Hexagonal Mg2LaNiCu8 from first principles

The starting structure is that of Mg2LaCu9 (P63/mmc), with the Cu on one of its sites replaced by Ni.

Method
VASP relaxed the atoms and the lattice in PBE, with PBE PAW potentials (Mg, Ni_pv, Cu, La), a 520 eV cutoff, Gaussian smearing of 0.1 eV and 6×6×2 k-points along the computed cell's own vectors. The spins are collinear and spin–orbit coupling is left out, so no moment has an orbital part. An atom's moment is the part within a sphere round it, so the atoms' moments needn't add up to the cell's.

Computing times, on virtual CPUs of a shared Intel Xeon server
Method | k-points | Work | Runs | Total CPU time
PBE (VASP) | 6×6×2 | 1 cell of 24 atoms, relaxed | 4 | 5.3 h
A total includes any relaxation, mostly from another method's geometry, and further runs for band edges, spin states, other properties or references, whose cells and meshes can differ.

The PBE formation energy is against the pure elements, each relaxed by the same method, and has no fitted corrections. In a test on known compounds, such values lay typically 0.05 eV per atom from measured enthalpies, and over 0.18 in one case of ten. It doesn't show whether the crystal is stable against other compounds.

Structure
The crystal is hexagonal, P63/mmc (No. 194), with a = 5.071 Å, c = 16.217 Å. These and the sites are of the conventional cell, and the computed one has 24 atoms.

Element | Site | Position | Spin moment in PBE (μB)
Mg | 4f | 2/3, 1/3, 0.0303 | 0.00
Ni | 2b | 0, 0, 1/4 | 0.00
Cu | 2a | 0, 0, 0 | 0.00
Cu | 2c | 1/3, 2/3, 1/4 | 0.00
Cu | 12k | 0.1676, 0.3351, 0.1225 | 0.00
La | 2d | 2/3, 1/3, 1/4 | 0.00

Results
Net spin moment of the 24-atom cell: PBE gives 0.00 μB
Formation energy: PBE gives −0.181 eV/atom
Volume: PBE gives 15.05 Å³ per atom

In PBE the state given has no atom with a moment of 0.1 μB or more, and no gap or one of under 0.1 eV. Its spins started with sizes of 1.5 μB on Ni. The crystal was first relaxed from a start with parallel spins, and one other pattern of signs was then tried at that geometry. That ended with much the same moments as the first. An order that wasn't tried may lie lower. The relaxation kept the symmetry of the atoms and their starting spins. Any distortions of under 0.02 Å were then averaged out.